Relaxed structures: SrO

In SrO, one Sr atom in 16 was replaced by Rb, Hf or W. All runs used one cell of 32 atoms, in which the atoms and the lattice relaxed.

SrO (Fm-3m), relaxed in SOGGA11 (VASP):
{"group": "Fm-3m", "cell": {"a": 5.264}, "sites": [["O", "4b", 0, 0, 0.5], ["Sr", "4a", 0, 0, 0]]}

Rb substituting for Sr in SrO (Fm-3m), 1 in 16, spin-polarized, relaxed in r2SCAN (VASP):
{"group": "Im-3m", "cell": {"a": 10.386}, "sites": [["O", "8c", 0.25, 0.25, 0.25], ["O", "12d", 0, 0.25, 0.5], ["O", "12e", 0, 0, 0.2648], ["Rb", "2a", 0, 0, 0], ["Sr", "6b", 0, 0, 0.5], ["Sr", "24h", 0, 0.2508, 0.2508]]}

Rb substituting for Sr in SrO (Fm-3m), 1 in 16, spin-polarized, relaxed in PBEsol (Quantum ESPRESSO):
{"group": "Im-3m", "cell": {"a": 10.279}, "sites": [["O", "8c", 0.25, 0.25, 0.25], ["O", "12d", 0, 0.25, 0.5], ["O", "12e", 0, 0, 0.2651], ["Rb", "2a", 0, 0, 0], ["Sr", "6b", 0, 0, 0.5], ["Sr", "24h", 0, 0.2508, 0.2508]]}

Rb substituting for Sr in SrO (Fm-3m), 1 in 16, spin-polarized, relaxed in SOGGA11 (VASP):
{"group": "Im-3m", "cell": {"a": 10.612}, "sites": [["O", "8c", 0.25, 0.25, 0.25], ["O", "12d", 0, 0.25, 0.5], ["O", "12e", 0, 0, 0.2677], ["Rb", "2a", 0, 0, 0], ["Sr", "6b", 0, 0, 0.5], ["Sr", "24h", 0, 0.2521, 0.2521]]}

Hf substituting for Sr in SrO (Fm-3m), 1 in 16, spin-polarized, relaxed in r2SCAN (VASP):
{"group": "Im-3m", "cell": {"a": 10.23}, "sites": [["Hf", "2a", 0, 0, 0], ["O", "8c", 0.25, 0.25, 0.25], ["O", "12d", 0, 0.25, 0.5], ["O", "12e", 0, 0, 0.212], ["Sr", "6b", 0, 0, 0.5], ["Sr", "24h", 0, 0.249, 0.249]]}

Hf substituting for Sr in SrO (Fm-3m), 1 in 16, spin-polarized, relaxed in PBEsol (Quantum ESPRESSO):
{"group": "Im-3m", "cell": {"a": 10.128}, "sites": [["Hf", "2a", 0, 0, 0], ["O", "8c", 0.25, 0.25, 0.25], ["O", "12d", 0, 0.25, 0.5], ["O", "12e", 0, 0, 0.2136], ["Sr", "6b", 0, 0, 0.5], ["Sr", "24h", 0, 0.2491, 0.2491]]}

Hf substituting for Sr in SrO (Fm-3m), 1 in 16, spin-polarized, relaxed in SOGGA11 (VASP):
{"group": "Im-3m", "cell": {"a": 10.403}, "sites": [["Hf", "2a", 0, 0, 0], ["O", "8c", 0.25, 0.25, 0.25], ["O", "12d", 0, 0.25, 0.5], ["O", "12e", 0, 0, 0.2092], ["Sr", "6b", 0, 0, 0.5], ["Sr", "24h", 0, 0.2484, 0.2484]]}

W substituting for Sr in SrO (Fm-3m), 1 in 16, spin-polarized, relaxed in r2SCAN (VASP):
{"group": "Im-3m", "cell": {"a": 10.211}, "sites": [["O", "8c", 0.25, 0.25, 0.25], ["O", "12d", 0, 0.25, 0.5], ["O", "12e", 0, 0, 0.2243], ["Sr", "6b", 0, 0, 0.5], ["Sr", "24h", 0, 0.2468, 0.2468], ["W", "2a", 0, 0, 0]]}

W substituting for Sr in SrO (Fm-3m), 1 in 16, spin-polarized, relaxed in PBEsol (Quantum ESPRESSO):
{"group": "Im-3m", "cell": {"a": 10.098}, "sites": [["O", "8c", 0.25, 0.25, 0.25], ["O", "12d", 0, 0.25, 0.5], ["O", "12e", 0, 0, 0.2219], ["Sr", "6b", 0, 0, 0.5], ["Sr", "24h", 0, 0.2466, 0.2466], ["W", "2a", 0, 0, 0]]}

W substituting for Sr in SrO (Fm-3m), 1 in 16, spin-polarized, relaxed in SOGGA11 (VASP):
{"group": "Im-3m", "cell": {"a": 10.354}, "sites": [["O", "8c", 0.25, 0.25, 0.25], ["O", "12d", 0, 0.25, 0.5], ["O", "12e", 0, 0, 0.2194], ["Sr", "6b", 0, 0, 0.5], ["Sr", "24h", 0, 0.2453, 0.2453], ["W", "2a", 0, 0, 0]]}
